Relaxed structures: CuPN2

In CuPN2, one Cu atom in 16 was replaced by Ni or Pd. All runs used one cell of 64 atoms, in which the atoms and the lattice relaxed.

Ni substituting for Cu in CuPN2 (I-42d), 1 in 16, spin-polarized, relaxed in HSE06:
{"group": "I-4", "cell": {"a": 8.975, "c": 15.255}, "sites": [["Cu", "2c", 0, 0.5, 0.25], ["Cu", "4e", 0, 0, 0.2495], ["Cu", "8g", 0.0001, 0.7499, 0.3752], ["Cu", "8g", 0.0009, 0.2509, 0.8747], ["Cu", "8g", 0.2496, 0.7502, 0.5002], ["N", "8g", 0.0806, 0.3749, 0.0622], ["N", "8g", 0.0807, 0.8747, 0.5627], ["N", "8g", 0.081, 0.3749, 0.5628], ["N", "8g", 0.0815, 0.8751, 0.0624], ["N", "8g", 0.1237, 0.6694, 0.6893], ["N", "8g", 0.1243, 0.1694, 0.1871], ["N", "8g", 0.1255, 0.6687, 0.1873], ["N", "8g", 0.1257, 0.1684, 0.6874], ["Ni", "2d", 0, 0.5, 0.75], ["P", "2a", 0, 0, 0], ["P", "2b", 0, 0, 0.5], ["P", "4f", 0, 0.5, 0.5004], ["P", "8g", 0.0004, 0.2499, 0.6255], ["P", "8g", 0.0006, 0.7498, 0.1247], ["P", "8g", 0.2492, 0.2501, 0.2496]]}

Ni substituting for Cu in CuPN2 (I-42d), 1 in 16, spin-polarized, relaxed in PBEsol:
{"group": "I-4", "cell": {"a": 8.831, "c": 15.514}, "sites": [["Cu", "2c", 0, 0.5, 0.25], ["Cu", "4e", 0, 0, 0.2495], ["Cu", "8g", 0.0003, 0.2501, 0.3753], ["Cu", "8g", 0.0019, 0.2519, 0.8741], ["Cu", "8g", 0.2495, 0.7502, 0.5005], ["N", "8g", 0.0857, 0.8745, 0.5627], ["N", "8g", 0.086, 0.3749, 0.0623], ["N", "8g", 0.0867, 0.375, 0.5626], ["N", "8g", 0.0868, 0.8753, 0.0625], ["N", "8g", 0.1233, 0.6635, 0.6896], ["N", "8g", 0.1245, 0.1638, 0.187], ["N", "8g", 0.1255, 0.6636, 0.1874], ["N", "8g", 0.1257, 0.1629, 0.6873], ["Ni", "2d", 0, 0.5, 0.75], ["P", "2a", 0, 0, 0], ["P", "2b", 0, 0, 0.5], ["P", "4f", 0, 0.5, 0.5002], ["P", "8g", 0.0006, 0.7499, 0.1248], ["P", "8g", 0.0007, 0.2504, 0.6255], ["P", "8g", 0.2494, 0.2501, 0.2495]]}

Ni substituting for Cu in CuPN2 (I-42d), 1 in 16, spin-polarized, relaxed in r2SCAN:
{"group": "I-4", "cell": {"a": 8.923, "c": 15.365}, "sites": [["Cu", "2c", 0, 0.5, 0.25], ["Cu", "4e", 0, 0, 0.2495], ["Cu", "8g", 0, 0.2502, 0.3752], ["Cu", "8g", 0.0013, 0.2514, 0.8745], ["Cu", "8g", 0.2496, 0.7502, 0.5004], ["N", "8g", 0.0826, 0.3749, 0.0622], ["N", "8g", 0.0827, 0.8747, 0.5627], ["N", "8g", 0.0832, 0.3749, 0.5627], ["N", "8g", 0.0835, 0.8752, 0.0624], ["N", "8g", 0.1235, 0.6672, 0.6895], ["N", "8g", 0.1244, 0.1672, 0.187], ["N", "8g", 0.1255, 0.6667, 0.1873], ["N", "8g", 0.1257, 0.1663, 0.6874], ["Ni", "2d", 0, 0.5, 0.75], ["P", "2a", 0, 0, 0], ["P", "2b", 0, 0, 0.5], ["P", "4f", 0, 0.5, 0.5003], ["P", "8g", 0.0005, 0.2501, 0.6255], ["P", "8g", 0.0006, 0.7498, 0.1247], ["P", "8g", 0.2492, 0.2501, 0.2495]]}

Ni substituting for Cu in CuPN2 (I-42d), 1 in 16, spin-polarized, relaxed in r2SCAN+rVV10:
{"group": "I-4", "cell": {"a": 8.897, "c": 15.352}, "sites": [["Cu", "2c", 0, 0.5, 0.25], ["Cu", "4e", 0, 0, 0.2495], ["Cu", "8g", 0, 0.2501, 0.3753], ["Cu", "8g", 0.0013, 0.2515, 0.8744], ["Cu", "8g", 0.2495, 0.7502, 0.5004], ["N", "8g", 0.0833, 0.3749, 0.0622], ["N", "8g", 0.0833, 0.8747, 0.5627], ["N", "8g", 0.0838, 0.3749, 0.5627], ["N", "8g", 0.0842, 0.8752, 0.0624], ["N", "8g", 0.1236, 0.6666, 0.6895], ["N", "8g", 0.1244, 0.1666, 0.187], ["N", "8g", 0.1254, 0.6661, 0.1873], ["N", "8g", 0.1257, 0.1656, 0.6874], ["Ni", "2d", 0, 0.5, 0.75], ["P", "2a", 0, 0, 0], ["P", "2b", 0, 0, 0.5], ["P", "4f", 0, 0.5, 0.5003], ["P", "8g", 0.0005, 0.25, 0.6255], ["P", "8g", 0.0006, 0.7498, 0.1247], ["P", "8g", 0.2492, 0.2502, 0.2495]]}

Pd substituting for Cu in CuPN2 (I-42d), 1 in 16, spin-polarized, relaxed in HSE06:
{"group": "I-4", "cell": {"a": 9.016, "c": 15.237}, "sites": [["Cu", "2c", 0, 0.5, 0.25], ["Cu", "4e", 0, 0, 0.2487], ["Cu", "8g", 0, 0.7499, 0.8745], ["Cu", "8g", 0.0005, 0.7492, 0.3759], ["Cu", "8g", 0.249, 0.2502, 0.5], ["N", "8g", 0.08, 0.3741, 0.5635], ["N", "8g", 0.0803, 0.375, 0.061], ["N", "8g", 0.0806, 0.8759, 0.5624], ["N", "8g", 0.0807, 0.8749, 0.0624], ["N", "8g", 0.1229, 0.6672, 0.1873], ["N", "8g", 0.1247, 0.1712, 0.1866], ["N", "8g", 0.1252, 0.1678, 0.6882], ["N", "8g", 0.1295, 0.6765, 0.6865], ["P", "2a", 0, 0, 0], ["P", "2b", 0, 0, 0.5], ["P", "4f", 0, 0.5, 0.5014], ["P", "8g", 0.0001, 0.7489, 0.1241], ["P", "8g", 0.0001, 0.7522, 0.6254], ["P", "8g", 0.247, 0.7472, 0.2503], ["Pd", "2d", 0, 0.5, 0.75]]}

Pd substituting for Cu in CuPN2 (I-42d), 1 in 16, spin-polarized, relaxed in PBEsol:
{"group": "I-4", "cell": {"a": 8.872, "c": 15.502}, "sites": [["Cu", "2c", 0, 0.5, 0.25], ["Cu", "4e", 0, 0, 0.2485], ["Cu", "8g", 0.0004, 0.2519, 0.8731], ["Cu", "8g", 0.0006, 0.7493, 0.3758], ["Cu", "8g", 0.2488, 0.2503, 0.5], ["N", "8g", 0.0855, 0.374, 0.563], ["N", "8g", 0.0858, 0.8759, 0.5624], ["N", "8g", 0.0858, 0.3749, 0.0612], ["N", "8g", 0.0861, 0.8751, 0.0624], ["N", "8g", 0.1224, 0.6616, 0.1873], ["N", "8g", 0.1247, 0.1656, 0.1867], ["N", "8g", 0.1251, 0.1624, 0.6881], ["N", "8g", 0.1315, 0.6721, 0.6853], ["P", "2a", 0, 0, 0], ["P", "2b", 0, 0, 0.5], ["P", "4f", 0, 0.5, 0.5011], ["P", "8g", 0, 0.248, 0.6253], ["P", "8g", 0, 0.2508, 0.1241], ["P", "8g", 0.2466, 0.7471, 0.2503], ["Pd", "2d", 0, 0.5, 0.75]]}

Pd substituting for Cu in CuPN2 (I-42d), 1 in 16, spin-polarized, relaxed in r2SCAN:
{"group": "I-4", "cell": {"a": 8.966, "c": 15.351}, "sites": [["Cu", "2c", 0, 0.5, 0.25], ["Cu", "4e", 0, 0, 0.2486], ["Cu", "8g", 0.0003, 0.2514, 0.8734], ["Cu", "8g", 0.0007, 0.7492, 0.3759], ["Cu", "8g", 0.2487, 0.2505, 0.5001], ["N", "8g", 0.0819, 0.3739, 0.5633], ["N", "8g", 0.0825, 0.3749, 0.061], ["N", "8g", 0.0827, 0.8749, 0.0624], ["N", "8g", 0.0827, 0.8761, 0.5624], ["N", "8g", 0.1222, 0.6649, 0.1874], ["N", "8g", 0.1249, 0.1658, 0.6882], ["N", "8g", 0.1249, 0.1691, 0.1866], ["N", "8g", 0.1312, 0.6754, 0.6854], ["P", "2a", 0, 0, 0], ["P", "2b", 0, 0, 0.5], ["P", "4f", 0, 0.5, 0.5013], ["P", "8g", 0.0002, 0.251, 0.1241], ["P", "8g", 0.0003, 0.7524, 0.6253], ["P", "8g", 0.2466, 0.7471, 0.2502], ["Pd", "2d", 0, 0.5, 0.75]]}

Pd substituting for Cu in CuPN2 (I-42d), 1 in 16, spin-polarized, relaxed in r2SCAN+rVV10:
{"group": "I-4", "cell": {"a": 8.939, "c": 15.336}, "sites": [["Cu", "2c", 0, 0.5, 0.25], ["Cu", "4e", 0, 0, 0.2485], ["Cu", "8g", 0.0002, 0.2514, 0.8734], ["Cu", "8g", 0.0007, 0.7492, 0.3759], ["Cu", "8g", 0.2486, 0.2505, 0.5001], ["N", "8g", 0.0826, 0.3739, 0.5633], ["N", "8g", 0.0831, 0.3749, 0.061], ["N", "8g", 0.0833, 0.8761, 0.5624], ["N", "8g", 0.0834, 0.8749, 0.0624], ["N", "8g", 0.1222, 0.6642, 0.1873], ["N", "8g", 0.1249, 0.1685, 0.1866], ["N", "8g", 0.125, 0.1651, 0.6882], ["N", "8g", 0.1313, 0.675, 0.6854], ["P", "2a", 0, 0, 0], ["P", "2b", 0, 0, 0.5], ["P", "4f", 0, 0.5, 0.5014], ["P", "8g", 0.0001, 0.251, 0.1241], ["P", "8g", 0.0003, 0.7524, 0.6253], ["P", "8g", 0.2466, 0.7471, 0.2502], ["Pd", "2d", 0, 0.5, 0.75]]}
